Relaxed structures: Co7Pd3

A uniaxial stress strained Co7Pd3 along [1-100]. Positive strain is tensile. The atoms and the rest of the lattice relaxed, so that the only stress is the imposed one.

Co7Pd3 (P3m1), -1% uniaxial strain along [1-100], spin-polarized, relaxed in PBE (VASP):
{"group": "Cm", "cell": {"a": 4.498, "b": 2.634, "c": 20.876, "beta": 90.0}, "sites": [["Co", "2a", 0.1671, 0.5, 0.1615], ["Co", "2a", 0.1677, 0.5, 0.7422], ["Co", "2a", 0.1679, 0.5, 0.9521], ["Co", "2a", 0.1701, 0.5, 0.3489], ["Co", "2a", 0.33, 0, 0.2533], ["Co", "2a", 0.3324, 0, 0.6514], ["Co", "2a", 0.3328, 0, 0.4406], ["Pd", "2a", 0.1681, 0.5, 0.5458], ["Pd", "2a", 0.3318, 0, 0.0565], ["Pd", "2a", 0.3321, 0, 0.8476]]}

Co7Pd3 (P3m1), -0.5% uniaxial strain along [1-100], spin-polarized, relaxed in PBE (VASP):
{"group": "Cm", "cell": {"a": 4.52, "b": 2.629, "c": 20.856, "beta": 90.0}, "sites": [["Co", "2a", 0.1668, 0.5, 0.1615], ["Co", "2a", 0.1672, 0.5, 0.7422], ["Co", "2a", 0.1672, 0.5, 0.9521], ["Co", "2a", 0.1684, 0.5, 0.3489], ["Co", "2a", 0.3317, 0, 0.2533], ["Co", "2a", 0.3329, 0, 0.6514], ["Co", "2a", 0.3331, 0, 0.4406], ["Pd", "2a", 0.1675, 0.5, 0.5458], ["Pd", "2a", 0.3325, 0, 0.0565], ["Pd", "2a", 0.3327, 0, 0.8476]]}

Co7Pd3 (P3m1), +0.5% uniaxial strain along [1-100], spin-polarized, relaxed in PBE (VASP):
{"group": "Cm", "cell": {"a": 4.566, "b": 2.618, "c": 20.813, "beta": 90.0}, "sites": [["Co", "2a", 0.1651, 0.5, 0.2533], ["Co", "2a", 0.1662, 0.5, 0.6514], ["Co", "2a", 0.1664, 0.5, 0.4406], ["Co", "2a", 0.3336, 0, 0.1614], ["Co", "2a", 0.3338, 0, 0.7423], ["Co", "2a", 0.334, 0, 0.9521], ["Co", "2a", 0.3349, 0, 0.3489], ["Pd", "2a", 0.166, 0.5, 0.0565], ["Pd", "2a", 0.1661, 0.5, 0.8476], ["Pd", "2a", 0.3339, 0, 0.5458]]}

Co7Pd3 (P3m1), +1% uniaxial strain along [1-100], spin-polarized, relaxed in PBE (VASP):
{"group": "Cm", "cell": {"a": 4.588, "b": 2.613, "c": 20.79, "beta": 90.0}, "sites": [["Co", "2a", 0.1636, 0.5, 0.2533], ["Co", "2a", 0.1658, 0.5, 0.6514], ["Co", "2a", 0.1662, 0.5, 0.4406], ["Co", "2a", 0.3338, 0, 0.1614], ["Co", "2a", 0.3343, 0, 0.7423], ["Co", "2a", 0.3345, 0, 0.9521], ["Co", "2a", 0.3365, 0, 0.3489], ["Pd", "2a", 0.1653, 0.5, 0.0565], ["Pd", "2a", 0.1655, 0.5, 0.8476], ["Pd", "2a", 0.3345, 0, 0.5458]]}

Co7Pd3 (P3m1), +1% uniaxial strain along [1-100], other dimensions held, spin-polarized, relaxed in PBE (VASP):
{"group": "Cm", "cell": {"a": 4.588, "b": 2.623, "c": 20.835, "beta": 90.0}, "sites": [["Co", "2a", 0.1642, 0.5, 0.7468], ["Co", "2a", 0.166, 0.5, 0.3485], ["Co", "2a", 0.1663, 0.5, 0.5594], ["Co", "2a", 0.3337, 0, 0.8385], ["Co", "2a", 0.3341, 0, 0.2578], ["Co", "2a", 0.3343, 0, 0.0479], ["Co", "2a", 0.3359, 0, 0.651], ["Pd", "2a", 0.1656, 0.5, 0.9435], ["Pd", "2a", 0.1658, 0.5, 0.1524], ["Pd", "2a", 0.3342, 0, 0.4542]]}
